Relaxed structures: HfSe2

In HfSe2, one Hf atom in 9 was replaced by Mn, Te or Pt. All runs used one cell of 27 atoms, in which the atoms and the lattice relaxed.

HfSe2 (P-3m1), relaxed in r2SCAN+rVV10:
{"group": "P-3m1", "cell": {"a": 3.752, "c": 6.209}, "sites": [["Hf", "1a", 0, 0, 0], ["Se", "2d", "1/3", "2/3", 0.251]]}

Mn substituting for Hf in HfSe2 (P-3m1), 1 in 9, spin-polarized, relaxed in r2SCAN+rVV10:
{"group": "R-3m", "cell": {"a": 11.185, "c": 18.633}, "sites": [["Hf", "6c", 0, 0, 0.333], ["Hf", "18f", 0, 0.332, 0], ["Mn", "3a", 0, 0, 0], ["Se", "18h", 0.1056, 0.2112, 0.9191], ["Se", "18h", 0.1107, 0.5554, 0.9157], ["Se", "18h", 0.111, 0.222, 0.5827]]}

Mn substituting for Hf in HfSe2 (P-3m1), 1 in 9, spin-polarized, relaxed in rVV10:
{"group": "R-3m", "cell": {"a": 11.305, "c": 18.594}, "sites": [["Hf", "6c", 0, 0, 0.3329], ["Hf", "18f", 0, 0.3317, 0], ["Mn", "3a", 0, 0, 0], ["Se", "18h", 0.1052, 0.2104, 0.9175], ["Se", "18h", 0.1107, 0.5553, 0.914], ["Se", "18h", 0.1111, 0.2221, 0.581]]}

Te substituting for Hf in HfSe2 (P-3m1), 1 in 9, relaxed in r2SCAN+rVV10:
{"group": "R-3m", "cell": {"a": 11.344, "c": 18.585}, "sites": [["Hf", "6c", 0, 0, 0.3349], ["Hf", "18f", 0, 0.3363, 0], ["Se", "18h", 0.1024, 0.5512, 0.5822], ["Se", "18h", 0.1102, 0.2205, 0.2499], ["Se", "18h", 0.1109, 0.5554, 0.2496], ["Te", "3a", 0, 0, 0]]}

Te substituting for Hf in HfSe2 (P-3m1), 1 in 9, relaxed in rVV10:
{"group": "R-3m", "cell": {"a": 11.489, "c": 18.536}, "sites": [["Hf", "6c", 0, 0, 0.3355], ["Hf", "18f", 0, 0.3367, 0], ["Se", "18h", 0.1004, 0.5502, 0.5801], ["Se", "18h", 0.1101, 0.2201, 0.2484], ["Se", "18h", 0.1106, 0.5553, 0.2478], ["Te", "3a", 0, 0, 0]]}

Pt substituting for Hf in HfSe2 (P-3m1), 1 in 9, relaxed in r2SCAN+rVV10:
{"group": "R-3m", "cell": {"a": 11.187, "c": 18.692}, "sites": [["Hf", "6c", 0, 0, 0.3334], ["Hf", "18f", 0, 0.332, 0], ["Pt", "3a", 0, 0, 0], ["Se", "18h", 0.1061, 0.2122, 0.9183], ["Se", "18h", 0.1108, 0.5554, 0.2495], ["Se", "18h", 0.111, 0.5555, 0.9162]]}

Pt substituting for Hf in HfSe2 (P-3m1), 1 in 9, relaxed in rVV10:
{"group": "R-3m", "cell": {"a": 11.323, "c": 18.622}, "sites": [["Hf", "6c", 0, 0, 0.3337], ["Hf", "18f", 0, 0.3321, 0], ["Pt", "3a", 0, 0, 0], ["Se", "18h", 0.1071, 0.2142, 0.916], ["Se", "18h", 0.1106, 0.5553, 0.2476], ["Se", "18h", 0.111, 0.2221, 0.2478]]}
